Relaxed structures: CmPd3

One point defect at a time was put into CmPd3: Pd vacancy; Cm vacancy; Pd-on-Cm antisite. The perfect cell has 32 atoms. Its lattice was held, and the atoms relaxed.

CmPd3 (Pm-3m), spin-polarized, relaxed in PBEsol:
{"group": "Pm-3m", "cell": {"a": 4.089}, "sites": [["Cm", "1a", 0, 0, 0], ["Pd", "3c", 0, 0.5, 0.5]]}

CmPd3 (Pm-3m), spin-polarized, relaxed in r2SCAN:
{"group": "Pm-3m", "cell": {"a": 4.137}, "sites": [["Cm", "1a", 0, 0, 0], ["Pd", "3c", 0, 0.5, 0.5]]}

A neutral Pd vacancy in CmPd3 (Pm-3m), 32-atom cell, spin-polarized, relaxed in PBEsol:
{"group": "P4/mmm", "cell": {"a": 8.177, "c": 8.177}, "sites": [["Cm", "4j", 0.2517, 0.2517, 0], ["Cm", "4k", 0.2436, 0.2436, 0.5], ["Pd", "1a", 0, 0, 0], ["Pd", "1c", 0.5, 0.5, 0], ["Pd", "1d", 0.5, 0.5, 0.5], ["Pd", "2e", 0, 0.5, 0.5], ["Pd", "2f", 0, 0.5, 0], ["Pd", "8s", 0, 0.2495, 0.2479], ["Pd", "8t", 0.2499, 0.5, 0.2534]]}

A neutral Pd vacancy in CmPd3 (Pm-3m), 32-atom cell, spin-polarized, relaxed in r2SCAN:
{"group": "P4/mmm", "cell": {"a": 8.275, "c": 8.275}, "sites": [["Cm", "4j", 0.2516, 0.2516, 0], ["Cm", "4k", 0.2445, 0.2445, 0.5], ["Pd", "1a", 0, 0, 0], ["Pd", "1c", 0.5, 0.5, 0], ["Pd", "1d", 0.5, 0.5, 0.5], ["Pd", "2e", 0, 0.5, 0.5], ["Pd", "2f", 0, 0.5, 0], ["Pd", "8s", 0, 0.2495, 0.2481], ["Pd", "8t", 0.2499, 0.5, 0.2532]]}

A neutral Cm vacancy in CmPd3 (Pm-3m), 32-atom cell, spin-polarized, relaxed in PBEsol:
{"group": "Pm-3m", "cell": {"a": 8.177}, "sites": [["Cm", "1b", 0.5, 0.5, 0.5], ["Cm", "3c", 0, 0.5, 0.5], ["Cm", "3d", 0, 0, 0.5], ["Pd", "12i", 0, 0.2441, 0.2441], ["Pd", "12j", 0.2495, 0.2495, 0.5]]}

A neutral Cm vacancy in CmPd3 (Pm-3m), 32-atom cell, spin-polarized, relaxed in r2SCAN:
{"group": "Pm-3m", "cell": {"a": 8.275}, "sites": [["Cm", "1b", 0.5, 0.5, 0.5], ["Cm", "3c", 0, 0.5, 0.5], ["Cm", "3d", 0, 0, 0.5], ["Pd", "12i", 0, 0.2443, 0.2443], ["Pd", "12j", 0.2498, 0.2498, 0.5]]}

A neutral Pd-on-Cm antisite in CmPd3 (Pm-3m), 32-atom cell, spin-polarized, relaxed in PBEsol:
{"group": "Pm-3m", "cell": {"a": 8.177}, "sites": [["Cm", "1b", 0.5, 0.5, 0.5], ["Cm", "3c", 0, 0.5, 0.5], ["Cm", "3d", 0, 0, 0.5], ["Pd", "1a", 0, 0, 0], ["Pd", "12i", 0, 0.2438, 0.2438], ["Pd", "12j", 0.2497, 0.2497, 0.5]]}

A neutral Pd-on-Cm antisite in CmPd3 (Pm-3m), 32-atom cell, spin-polarized, relaxed in r2SCAN:
{"group": "Pm-3m", "cell": {"a": 8.275}, "sites": [["Cm", "1b", 0.5, 0.5, 0.5], ["Cm", "3c", 0, 0.5, 0.5], ["Cm", "3d", 0, 0, 0.5], ["Pd", "1a", 0, 0, 0], ["Pd", "12i", 0, 0.2435, 0.2435], ["Pd", "12j", 0.2499, 0.2499, 0.5]]}
